Computed properties of Na2Sb2Te3Se (Pm)

This crystal was built from NaSbTe2 (R-3m) by replacing 25% of the Te by Se in an ordered pattern.

The geometry is from PBEsol (VASP, 370 eV cutoff) under symmetry constraints. Single-point runs followed with the hybrid PBE0@PBE (GPAW). Values from the machine-learned potential MACE-MPA-0+D3(BJ) follow a separate relaxation.

Computing times, on virtual CPUs of a shared server
Method | k-points | One run
PBEsol (VASP) | 6×4×3 | not given
PBE0@PBE (GPAW) | 3×2×2 | 66 s on 2 CPUs
MACE-MPA-0+D3(BJ) | n/a | under 1 s on 1 CPU
One run is the wall time to compute the 8-atom cell from scratch, at fixed geometry with those k-points, plus any analysis of its bands, orbitals and charges, which differs between methods.

The PBE0@PBE k-mesh misses a band edge, which was reached by a step of 0.34 eV along the PBEsol bands. Spin-orbit coupling is left out of the properties listed below, though the crystal holds Te.

Property | PBEsol | PBE0@PBE | MACE-MPA-0+D3(BJ)
Band gap (eV) | 0.66 | 1.77 | n/a
Formation energy (eV/atom) | −0.479 | n/a | −0.519
Volume per atom (Å³) | 29.43 | n/a | 28.87
Bulk modulus (GPa) | 33 | n/a | 34
Harmonic-mean electron mass (m_e) | 0.138 | n/a | n/a
Shear modulus (GPa) | 18 | n/a | 18

In PBEsol the gap is indirect; the valence edge is mainly Te p and Sb s; the conduction edge is mainly Sb p and Te s.

At 0 K, PBEsol finds no imaginary vibration at the zone centre. Its PBEsol energy of mixing from NaSbTe2 and NaSbSe2 in the R-3m structure is +8 meV/atom.

The crystal is monoclinic (Pm). Its primitive cell in fractional coordinates:
a, b, c = 4.295, 7.426, 7.781 Å; α, β, γ = 108.44°, 90°, 90°
Na 0 0.0182 0.993
Na 0.5 0.4716 0.9761
Sb 0.5 0.005 0.508
Sb 0 0.5003 0.512
Se 0 0.2414 0.7221
Te 0.5 0.7487 0.7476
Te 0 0.7566 0.2712
Te 0.5 0.2582 0.2698